Relaxed structures: WSe2

Shear strain was applied to WSe2 between [1-100] and [11-20]. The strain is the decrease of the right angle between them, in hundredths of a radian. Only the atoms relaxed in the strained cells.

WSe2 (P63/mmc), relaxed in LDA (GPAW):
{"group": "P6_3/mmc", "cell": {"a": 3.247, "c": 12.791}, "sites": [["Se", "4f", "1/3", "2/3", 0.6198], ["W", "2c", "1/3", "2/3", 0.25]]}

WSe2 (P63/mmc), +1.12% shear strain between [1-100] and [11-20], relaxed in r2SCAN+rVV10 (VASP):
{"group": "P2_1/m", "cell": {"a": 3.289, "b": 13.17, "c": 3.305, "beta": 119.52}, "sites": [["Se", "4f", 0.3333, 0.6234, 0.6685], ["W", "2e", 0.3334, 0.25, 0.6661]]}

WSe2 (P63/mmc), +1.12% shear strain between [1-100] and [11-20], relaxed in rev-vdW-DF2 (VASP):
{"group": "P2_1/m", "cell": {"a": 3.286, "b": 13.096, "c": 3.302, "beta": 119.52}, "sites": [["Se", "4f", 0.3332, 0.6212, 0.6685], ["W", "2e", 0.3334, 0.25, 0.6662]]}

WSe2 (P63/mmc), +1.12% shear strain between [1-100] and [11-20], relaxed in LDA (SIESTA):
{"group": "P2_1/m", "cell": {"a": 3.256, "b": 12.699, "c": 3.272, "beta": 119.52}, "sites": [["Se", "4f", 0.333, 0.6169, 0.6687], ["W", "2e", 0.3336, 0.25, 0.666]]}

WSe2 (P63/mmc), +2.25% shear strain between [1-100] and [11-20], relaxed in r2SCAN+rVV10 (VASP):
{"group": "P2_1/m", "cell": {"a": 3.273, "b": 13.17, "c": 3.306, "beta": 119.03}, "sites": [["Se", "4f", 0.3331, 0.6234, 0.6703], ["W", "2e", 0.3334, 0.25, 0.6655]]}

WSe2 (P63/mmc), +2.25% shear strain between [1-100] and [11-20], relaxed in rev-vdW-DF2 (VASP):
{"group": "P2_1/m", "cell": {"a": 3.27, "b": 13.096, "c": 3.303, "beta": 119.03}, "sites": [["Se", "4f", 0.3331, 0.6212, 0.6702], ["W", "2e", 0.3334, 0.25, 0.6657]]}

WSe2 (P63/mmc), +2.25% shear strain between [1-100] and [11-20], relaxed in LDA (SIESTA):
{"group": "P2_1/m", "cell": {"a": 3.24, "b": 12.699, "c": 3.272, "beta": 119.03}, "sites": [["Se", "4f", 0.3326, 0.6169, 0.6701], ["W", "2e", 0.334, 0.25, 0.666]]}

WSe2 (P63/mmc), +3.38% shear strain between [1-100] and [11-20], relaxed in r2SCAN+rVV10 (VASP):
{"group": "P2_1/m", "cell": {"a": 3.257, "b": 13.17, "c": 3.306, "beta": 118.54}, "sites": [["Se", "4f", 0.333, 0.6234, 0.6719], ["W", "2e", 0.3334, 0.25, 0.665]]}

WSe2 (P63/mmc), +3.38% shear strain between [1-100] and [11-20], relaxed in rev-vdW-DF2 (VASP):
{"group": "P2_1/m", "cell": {"a": 3.254, "b": 13.096, "c": 3.303, "beta": 118.54}, "sites": [["Se", "4f", 0.3331, 0.6212, 0.672], ["W", "2e", 0.3334, 0.25, 0.6653]]}

WSe2 (P63/mmc), +3.38% shear strain between [1-100] and [11-20], relaxed in LDA (GPAW):
{"group": "P2_1/m", "cell": {"a": 3.2, "b": 12.791, "c": 3.248, "beta": 118.54}, "sites": [["Se", "4f", 0.333, 0.6198, 0.6709], ["W", "2e", 0.3334, 0.25, 0.6664]]}
